Relaxed structures: LaCuOTe

In LaCuOTe, one Te atom in 8 was replaced by As or Sb. All runs used one cell of 32 atoms, in which the atoms and the lattice relaxed.

As substituting for Te in LaCuOTe (P4/nmm), 1 in 8, relaxed in r2SCAN (VASP):
{"group": "I4mm", "cell": {"a": 8.321, "c": 18.639}, "sites": [["As", "2a", 0, 0, 0.3425], ["Cu", "8d", 0, 0.2235, 0.2594], ["Cu", "8d", 0, 0.2427, 0.7479], ["La", "2a", 0, 0, 0.0582], ["La", "2a", 0, 0, 0.5632], ["La", "4b", 0, 0.5, 0.0617], ["La", "8c", 0.2464, 0.2464, 0.4338], ["O", "8d", 0, 0.2492, 0.4998], ["O", "8d", 0, 0.2516, 0.9971], ["Te", "2a", 0, 0, 0.8378], ["Te", "4b", 0, 0.5, 0.3318], ["Te", "8c", 0.2457, 0.2457, 0.1648]]}

As substituting for Te in LaCuOTe (P4/nmm), 1 in 8, relaxed in PBEsol (VASP):
{"group": "I4mm", "cell": {"a": 8.24, "c": 18.245}, "sites": [["As", "2a", 0, 0, 0.3439], ["Cu", "8d", 0, 0.2256, 0.2591], ["Cu", "8d", 0, 0.2435, 0.7479], ["La", "2a", 0, 0, 0.059], ["La", "2a", 0, 0, 0.5648], ["La", "4b", 0, 0.5, 0.0628], ["La", "8c", 0.2461, 0.2461, 0.4326], ["O", "8d", 0, 0.2491, 0.5001], ["O", "8d", 0, 0.2517, 0.9969], ["Te", "2a", 0, 0, 0.8388], ["Te", "4b", 0, 0.5, 0.333], ["Te", "8c", 0.245, 0.245, 0.1639]]}

Sb substituting for Te in LaCuOTe (P4/nmm), 1 in 8, relaxed in r2SCAN (VASP):
{"group": "I4mm", "cell": {"a": 8.337, "c": 18.842}, "sites": [["Cu", "8d", 0, 0.2354, 0.252], ["Cu", "8d", 0, 0.2443, 0.7493], ["La", "2a", 0, 0, 0.062], ["La", "2a", 0, 0, 0.5618], ["La", "4b", 0, 0.5, 0.0629], ["La", "8c", 0.2492, 0.2492, 0.4367], ["O", "8d", 0, 0.2501, 0.9998], ["O", "8d", 0, 0.2512, 0.5003], ["Sb", "2a", 0, 0, 0.3402], ["Te", "2a", 0, 0, 0.8384], ["Te", "4b", 0, 0.5, 0.3326], ["Te", "8c", 0.2499, 0.2499, 0.6635]]}

Sb substituting for Te in LaCuOTe (P4/nmm), 1 in 8, relaxed in PBEsol (VASP):
{"group": "I4mm", "cell": {"a": 8.254, "c": 18.445}, "sites": [["Cu", "8d", 0, 0.2382, 0.2516], ["Cu", "8d", 0, 0.2456, 0.7495], ["La", "2a", 0, 0, 0.0634], ["La", "2a", 0, 0, 0.5627], ["La", "4b", 0, 0.5, 0.064], ["La", "8c", 0.2493, 0.2493, 0.4355], ["O", "8d", 0, 0.2501, 0.9999], ["O", "8d", 0, 0.2512, 0.5002], ["Sb", "2a", 0, 0, 0.341], ["Te", "2a", 0, 0, 0.8392], ["Te", "4b", 0, 0.5, 0.3342], ["Te", "8c", 0.2499, 0.2499, 0.6626]]}
